Relaxed structures: Ba2ScNbO6

In Ba2ScNbO6, every Sc atom was replaced by In or La. Each began in the structure of Ba2ScNbO6, and the atoms and the lattice relaxed within its symmetry.

Ba2ScNbO6 (Fm-3m), relaxed in BLYP (Quantum ESPRESSO):
{"group": "Fm-3m", "cell": {"a": 8.386}, "sites": [["Ba", "8c", 0.25, 0.25, 0.25], ["Nb", "4a", 0, 0, 0], ["O", "24e", 0, 0, 0.2425], ["Sc", "4b", 0, 0, 0.5]]}

Ba2ScNbO6 (Fm-3m), relaxed in LAK (VASP):
{"group": "Fm-3m", "cell": {"a": 8.344}, "sites": [["Ba", "8c", 0.25, 0.25, 0.25], ["Nb", "4a", 0, 0, 0], ["O", "24e", 0, 0, 0.2439], ["Sc", "4b", 0, 0, 0.5]]}

Ba2ScNbO6 (Fm-3m), relaxed in rev-vdW-DF2 (CP2K):
{"group": "Fm-3m", "cell": {"a": 8.284}, "sites": [["Ba", "8c", 0.25, 0.25, 0.25], ["Nb", "4a", 0, 0, 0], ["O", "24e", 0, 0, 0.2435], ["Sc", "4b", 0, 0, 0.5]]}

Ba2InNbO6 (Fm-3m), relaxed in PBEsol (VASP):
{"group": "Fm-3m", "cell": {"a": 8.268}, "sites": [["Ba", "8c", 0.25, 0.25, 0.25], ["In", "4b", 0, 0, 0.5], ["Nb", "4a", 0, 0, 0], ["O", "24e", 0, 0, 0.2396]]}

Ba2InNbO6 (Fm-3m), relaxed in BLYP (Quantum ESPRESSO):
{"group": "Fm-3m", "cell": {"a": 8.474}, "sites": [["Ba", "8c", 0.25, 0.25, 0.25], ["In", "4b", 0, 0, 0.5], ["Nb", "4a", 0, 0, 0], ["O", "24e", 0, 0, 0.2388]]}

Ba2InNbO6 (Fm-3m), relaxed in LAK (VASP):
{"group": "Fm-3m", "cell": {"a": 8.416}, "sites": [["Ba", "8c", 0.25, 0.25, 0.25], ["In", "4b", 0, 0, 0.5], ["Nb", "4a", 0, 0, 0], ["O", "24e", 0, 0, 0.2408]]}

Ba2InNbO6 (Fm-3m), relaxed in rev-vdW-DF2 (CP2K):
{"group": "Fm-3m", "cell": {"a": 8.386}, "sites": [["Ba", "8c", 0.25, 0.25, 0.25], ["In", "4b", 0, 0, 0.5], ["Nb", "4a", 0, 0, 0], ["O", "24e", 0, 0, 0.2391]]}

Ba2LaNbO6 (Fm-3m), unstable to distortion according to a learned potential, relaxed in BLYP (Quantum ESPRESSO):
{"group": "Fm-3m", "cell": {"a": 8.848}, "sites": [["Ba", "8c", 0.25, 0.25, 0.25], ["La", "4b", 0, 0, 0.5], ["Nb", "4a", 0, 0, 0], ["O", "24e", 0, 0, 0.229]]}

Ba2LaNbO6 (Fm-3m), unstable to distortion according to a learned potential, relaxed in LAK (VASP):
{"group": "Fm-3m", "cell": {"a": 8.799}, "sites": [["Ba", "8c", 0.25, 0.25, 0.25], ["La", "4b", 0, 0, 0.5], ["Nb", "4a", 0, 0, 0], ["O", "24e", 0, 0, 0.2303]]}
